Tetragonal AuInSn from first principles

The starting structure is a calculated one from the Alexandria database (agm003082671).

How was it computed?
The geometry is from r2SCAN (our DFT code, 500 eV cutoff) under symmetry constraints. Values from the hybrid HSE06 (our DFT code) follow a separate relaxation.

Computing times, on virtual CPUs of a shared AMD EPYC server
Method | k-points | One run
r2SCAN (our DFT code) | 8×8×6 | 50 s on 1 CPU
MS-B86bl (VASP) | 8×8×6 | not given
r2SCAN+D3(BJ)+SOC (our DFT code) | 8×8×6 | 89 s on 2 CPUs
HSE06 (our DFT code) | 7×7×5 | 53 s on 6 CPUs
HISS (our DFT code) | 7×7×5 | 65 s on 4 CPUs
One run is the wall time to compute the 6-atom cell from scratch, at fixed geometry with those k-points, plus any analysis of its bands, orbitals and charges, which differs between methods.

The plasma energy is the unscreened one, from the bands' slopes on the Fermi surface, which was sampled on a fine grid of its own, and not on the k-mesh. It is not the plasmon's energy, which is shifted by transitions between bands. Among metals that have been measured, Drude fits to optical data mostly come within 10% of such values for simple and noble metals. They are up to about 40% lower for transition metals and their compounds, and lower still for strongly correlated ones. The mean over directions is a root mean square. Spin-orbit coupling can matter with Au: in tests on metals with 5d elements, it lowered the plasma energy by 5% typically and 17% at most. The resistivity is only the part that phonons cause in a perfect, ordered crystal, by the Boltzmann equation with harmonic phonons and no thermal expansion. In tests, half of 74 compounds measured 1.1 to 2 times r2SCAN's value, or 1.2 to 2.1 times PBEsol's, in part from their defects. A quarter measured more, carbides often several times as much, and a few about a third less than was computed. Spin-orbit coupling is left out, and can matter with Au: in tests with Ta, W, Re, Ir and Pt, leaving it out put the resistivity 4 to 36% low. The mean over directions is the inverse of the mean conductivity, and is near a polycrystal's value. HSE06 tends to make a metal's bands too wide and its moments too large, so a GGA is often nearer to measurement.

What does the calculation predict?
Property | r2SCAN | HSE06
Formation energy (eV/atom) | −0.189 | −0.175
Volume per atom (Å³) | 24.41 | 24.50
Resistivity from phonons at 300 K (mean over directions), in μΩ cm | 13.4 | n/a
Drude plasma energy (mean over directions), in eV | 6.54 | n/a

It has no band gap in r2SCAN. It has none in HSE06 or HISS either.

What is known of its stability?
At 0 K, r2SCAN finds no imaginary vibration in a supercell of 108 atoms.

Where are the atoms?
The crystal is tetragonal (P42/mmc). Its primitive cell in fractional coordinates:
a, b, c = 4.655, 4.655, 6.759 Å; α, β, γ = 90°, 90°, 90°
In 0 0 0.25
In 0 0 0.75
Sn 0.5 0.5 0.25
Sn 0.5 0.5 0.75
Au 0 0.5 0
Au 0.5 0 0.5